Relaxed structures: CrVO4

The amount of Mo in CrVO4 was varied, by putting it in place of one V atom in cells of 36 and 24 atoms. In each cell the atoms and the lattice relaxed.

CrVO4 (Cmcm), spin-polarized, relaxed in PBE (Quantum ESPRESSO):
{"group": "Cmcm", "cell": {"a": 5.585, "b": 8.355, "c": 6.103}, "sites": [["Cr", "4a", 0, 0, 0], ["O", "8f", 0, 0.232, 0.5331], ["O", "8g", 0.2325, 0.0235, 0.25], ["V", "4c", 0, 0.3538, 0.75]]}

Mo substituting for V in CrVO4 (Cmcm), 16.7% Mo, spin-polarized, relaxed in PBE (Quantum ESPRESSO):
{"group": "C2", "cell": {"a": 13.467, "b": 8.397, "c": 8.311, "beta": 112.8}, "sites": [["Cr", "4c", 0.0833, 0.9237, 0.9165], ["Cr", "4c", 0.0849, 0.4143, 0.4231], ["Cr", "4c", 0.2456, 0.9146, 0.746], ["Mo", "2a", 0, 0.5607, 0], ["O", "4c", 0.0719, 0.647, 0.427], ["O", "4c", 0.0755, 0.6859, 0.923], ["O", "4c", 0.0772, 0.3921, 0.6555], ["O", "4c", 0.0775, 0.9423, 0.1544], ["O", "4c", 0.0879, 0.8933, 0.6767], ["O", "4c", 0.0902, 0.4356, 0.1803], ["O", "4c", 0.094, 0.1548, 0.9069], ["O", "4c", 0.0953, 0.1841, 0.4074], ["O", "4c", 0.2399, 0.1467, 0.7624], ["O", "4c", 0.2404, 0.1833, 0.2628], ["O", "4c", 0.2439, 0.8939, 0.9874], ["O", "4c", 0.2448, 0.4394, 0.4897], ["V", "2b", 0, 0.7688, 0.5], ["V", "4c", 0.167, 0.063, 0.3337], ["V", "4c", 0.1683, 0.2712, 0.8341]]}

Mo substituting for V in CrVO4 (Cmcm), 25% Mo, spin-polarized, relaxed in PBE (Quantum ESPRESSO):
{"group": "Imm2", "cell": {"a": 5.638, "b": 12.277, "c": 8.419}, "sites": [["Cr", "4d", 0, 0.1298, 0.0048], ["Cr", "4d", 0, 0.3754, 0.9925], ["Mo", "2b", 0, 0.5, 0.3561], ["O", "4c", 0.231, 0, 0.9816], ["O", "4c", 0.2319, 0.5, 0.974], ["O", "4d", 0, 0.1091, 0.2343], ["O", "4d", 0, 0.1407, 0.772], ["O", "4d", 0, 0.3583, 0.7618], ["O", "4d", 0, 0.3867, 0.2303], ["O", "8e", 0.2335, 0.2513, 0.0238], ["V", "2a", 0, 0, 0.3538], ["V", "4d", 0, 0.2474, 0.6462]]}

Mo substituting for V in CrVO4 (Cmcm), 25% Mo, spin-polarized, relaxed in r2SCAN (VASP):
{"group": "Imm2", "cell": {"a": 5.621, "b": 12.123, "c": 8.279}, "sites": [["Cr", "4d", 0, 0.1292, 0.0047], ["Cr", "4d", 0, 0.3752, 0.9928], ["Mo", "2b", 0, 0.5, 0.3591], ["O", "4c", 0.2303, 0, 0.985], ["O", "4c", 0.2333, 0.5, 0.978], ["O", "4d", 0, 0.1109, 0.239], ["O", "4d", 0, 0.1386, 0.7681], ["O", "4d", 0, 0.3603, 0.7566], ["O", "4d", 0, 0.3845, 0.234], ["O", "8e", 0.2347, 0.2509, 0.0203], ["V", "2a", 0, 0, 0.358], ["V", "4d", 0, 0.2473, 0.6425]]}
